Relaxed structures: TiPI

Sheets with different numbers of (0001) layers were taken from layered TiPI, stacked as in the bulk. Indices refer to the conventional cell of the ordered crystal (P3m1). Each sheet stands free in vacuum, and its atoms and in-plane lattice relaxed.

A sheet of TiPI (P3m1), 1 layer, relaxed in PBE+D3(BJ) (VASP):
3
Lattice="3.6726 0 0 -1.8363 3.1806 0 0 0 16.1099" pbc="T T F"
P 0 0 6.517
Ti 0 2.12 7.65
I 1.836 1.06 9.613

A sheet of TiPI (P3m1), 2 layers, relaxed in PBE+D3(BJ) (VASP):
6
Lattice="3.6584 0 0 -1.8292 3.1682 0 0 0 22.0749" pbc="T T F"
P 0 0 6.468
Ti 0 2.112 7.611
I 1.829 1.056 9.566
P 0 0 12.514
Ti 0 2.112 13.67
I 1.829 1.056 15.624

A sheet of TiPI (P3m1), 3 layers, relaxed in PBE+D3(BJ) (VASP):
9
Lattice="3.6494 0 0 -1.8247 3.1605 0 0 0 28.0398" pbc="T T F"
P 0 0 6.419
Ti 0 2.107 7.574
I 1.825 1.053 9.529
P 0 0 12.472
Ti 0 2.107 13.635
I 1.825 1.053 15.575
P 0 0 18.514
Ti 0 2.107 19.673
I 1.825 1.053 21.633

A sheet of TiPI (P3m1), 4 layers, relaxed in PBE+D3(BJ) (VASP):
12
Lattice="3.6464 0 0 -1.8232 3.1579 0 0 0 34.0047" pbc="T T F"
P 0 0 6.396
Ti 0 2.105 7.556
I 1.823 1.053 9.51
P 0 0 12.444
Ti 0 2.105 13.61
I 1.823 1.053 15.548
P 0 0 18.461
Ti 0 2.105 19.628
I 1.823 1.053 21.566
P 0 0 24.494
Ti 0 2.105 25.655
I 1.823 1.053 27.618
